Relaxed structures: In3GaSb4

In In3GaSb4, every Ga atom was replaced by B or Au. Each began in the structure of In3GaSb4, and the atoms and the lattice relaxed within its symmetry.

In3GaSb4 (I-42m), relaxed in MS-PBEl (VASP):
{"group": "I-42m", "cell": {"a": 6.487, "c": 12.902}, "sites": [["Ga", "2b", 0, 0, 0.5], ["In", "2a", 0, 0, 0], ["In", "4d", 0, 0.5, 0.25], ["Sb", "8i", 0.239, 0.239, 0.6207]]}

In3GaSb4 (I-42m), relaxed in PBE0-1/3 (VASP):
{"group": "I-42m", "cell": {"a": 6.407, "c": 12.808}, "sites": [["Ga", "2b", 0, 0, 0.5], ["In", "2a", 0, 0, 0], ["In", "4d", 0, 0.5, 0.25], ["Sb", "8i", 0.2391, 0.2391, 0.6208]]}

In3BSb4 (I-42m), relaxed in PBEsol (our DFT code):
{"group": "I-42m", "cell": {"a": 6.204, "c": 12.252}, "sites": [["B", "2b", 0, 0, 0.5], ["In", "2a", 0, 0, 0], ["In", "4d", 0, 0.5, 0.25], ["Sb", "8i", 0.2115, 0.2115, 0.6109]]}

In3BSb4 (I-42m), relaxed in MS-PBEl (VASP):
{"group": "I-42m", "cell": {"a": 6.252, "c": 12.375}, "sites": [["B", "2b", 0, 0, 0.5], ["In", "2a", 0, 0, 0], ["In", "4d", 0, 0.5, 0.25], ["Sb", "8i", 0.2122, 0.2122, 0.6112]]}

In3BSb4 (I-42m), relaxed in PBE0-1/3 (VASP):
{"group": "I-42m", "cell": {"a": 6.19, "c": 12.247}, "sites": [["B", "2b", 0, 0, 0.5], ["In", "2a", 0, 0, 0], ["In", "4d", 0, 0.5, 0.25], ["Sb", "8i", 0.2124, 0.2124, 0.6112]]}

In3BSb4 (I-42m), relaxed in HSE06 (our DFT code):
{"group": "I-42m", "cell": {"a": 6.226, "c": 12.299}, "sites": [["B", "2b", 0, 0, 0.5], ["In", "2a", 0, 0, 0], ["In", "4d", 0, 0.5, 0.25], ["Sb", "8i", 0.2118, 0.2118, 0.611]]}

In3AuSb4 (I-42m), relaxed in PBEsol (our DFT code):
{"group": "I-42m", "cell": {"a": 6.33, "c": 13.202}, "sites": [["Au", "2b", 0, 0, 0.5], ["In", "2a", 0, 0, 0], ["In", "4d", 0, 0.5, 0.25], ["Sb", "8i", 0.237, 0.237, 0.6209]]}

In3AuSb4 (I-42m), relaxed in MS-PBEl (VASP):
{"group": "I-42m", "cell": {"a": 6.379, "c": 13.254}, "sites": [["Au", "2b", 0, 0, 0.5], ["In", "2a", 0, 0, 0], ["In", "4d", 0, 0.5, 0.25], ["Sb", "8i", 0.2355, 0.2355, 0.6203]]}

In3AuSb4 (I-42m), relaxed in HSE06 (our DFT code):
{"group": "I-42m", "cell": {"a": 6.332, "c": 13.397}, "sites": [["Au", "2b", 0, 0, 0.5], ["In", "2a", 0, 0, 0], ["In", "4d", 0, 0.5, 0.25], ["Sb", "8i", 0.2375, 0.2375, 0.6219]]}

In3AuSb4 (I-42m), relaxed in WC (SIESTA):
{"group": "I-42m", "cell": {"a": 6.375, "c": 13.291}, "sites": [["Au", "2b", 0, 0, 0.5], ["In", "2a", 0, 0, 0], ["In", "4d", 0, 0.5, 0.25], ["Sb", "8i", 0.2384, 0.2384, 0.6215]]}

In3AuSb4 (I-42m), held on the lattice of In3GaSb4, relaxed in r2SCAN (our DFT code):
{"group": "I-42m", "cell": {"a": 6.452, "c": 12.887}, "sites": [["Au", "2b", 0, 0, 0.5], ["In", "2a", 0, 0, 0], ["In", "4d", 0, 0.5, 0.25], ["Sb", "8i", 0.2382, 0.2382, 0.6204]]}

In3AuSb4 (I-42m), held on the lattice of In3GaSb4, relaxed in PBEsol (our DFT code):
{"group": "I-42m", "cell": {"a": 6.418, "c": 12.822}, "sites": [["Au", "2b", 0, 0, 0.5], ["In", "2a", 0, 0, 0], ["In", "4d", 0, 0.5, 0.25], ["Sb", "8i", 0.2377, 0.2377, 0.6201]]}

In3AuSb4 (I-42m), held on the lattice of In3GaSb4, relaxed in MS-PBEl (VASP):
{"group": "I-42m", "cell": {"a": 6.487, "c": 12.904}, "sites": [["Au", "2b", 0, 0, 0.5], ["In", "2a", 0, 0, 0], ["In", "4d", 0, 0.5, 0.25], ["Sb", "8i", 0.2362, 0.2362, 0.6194]]}

In3AuSb4 (I-42m), held on the lattice of In3GaSb4, relaxed in HSE06 (our DFT code):
{"group": "I-42m", "cell": {"a": 6.446, "c": 12.878}, "sites": [["Au", "2b", 0, 0, 0.5], ["In", "2a", 0, 0, 0], ["In", "4d", 0, 0.5, 0.25], ["Sb", "8i", 0.2385, 0.2385, 0.6208]]}
